Computed properties of LaPt4Ga6 (P-6m2)

The starting structure is a calculated one from the Alexandria database (agm003662724).

Structure relaxed by r2SCAN in our DFT code. Relaxed separately: the hybrid HSE06 (our DFT code) and the machine-learned potential SevenNet-0.

Computing times, on virtual CPUs of a shared AMD EPYC server
Method | k-points | One run
r2SCAN (our DFT code) | 5×5×8 | 86 s on 1 CPU
OFR2 (VASP) | 5×5×8 | not given
r2SCAN (our DFT code, second run) | 5×5×8 | 2 min on 4 CPUs
HSE06 (our DFT code) | 5×5×8 | 89 s on 8 CPUs
SevenNet-0 | n/a | under 1 s on 1 CPU
One run is the wall time to compute the 11-atom cell from scratch, at fixed geometry with those k-points, plus any analysis of its bands, orbitals and charges, which differs between methods.

r2SCAN: This metal's shear constants change too much with the k-mesh or smearing to give. HSE06 tends to make a metal's bands too wide and its moments too large, so a GGA is often nearer to measurement. The density of states is a broadened average over interpolated bands, and can be 20% or more from the value at the Fermi level itself.

The crystal is hexagonal (P-6m2). Its primitive cell in POSCAR format:
LaPt4Ga6
1.0
7.3642 0 0
-3.6821 6.3776 0
0 0 4.0493
Ga La Pt
6 1 4
Direct
0.5326 0.4674 0
0.9347 0.4674 0
0.5326 0.0653 0
0.1985 0.8015 0.5
0.6029 0.8015 0.5
0.1985 0.3971 0.5
0 0 0
0.3333 0.6667 0
0.7973 0.2027 0.5
0.4054 0.2027 0.5
0.7973 0.5946 0.5

Formation energy (eV/atom): r2SCAN gives −0.841, HSE06 gives −0.929, SevenNet-0 gives −0.796
Volume per atom (Å³): r2SCAN gives 17.29, HSE06 gives 17.30, SevenNet-0 gives 17.83
Bulk modulus (GPa): r2SCAN gives 144, SevenNet-0 gives 118
Density of states within 0.4 eV of E_F (states/eV per atom): r2SCAN gives 0.36, HSE06 gives 0.32

It has no band gap in r2SCAN. It has none in HSE06 either.

At 0 K, PBEsol in our DFT code finds no imaginary vibration at the zone centre.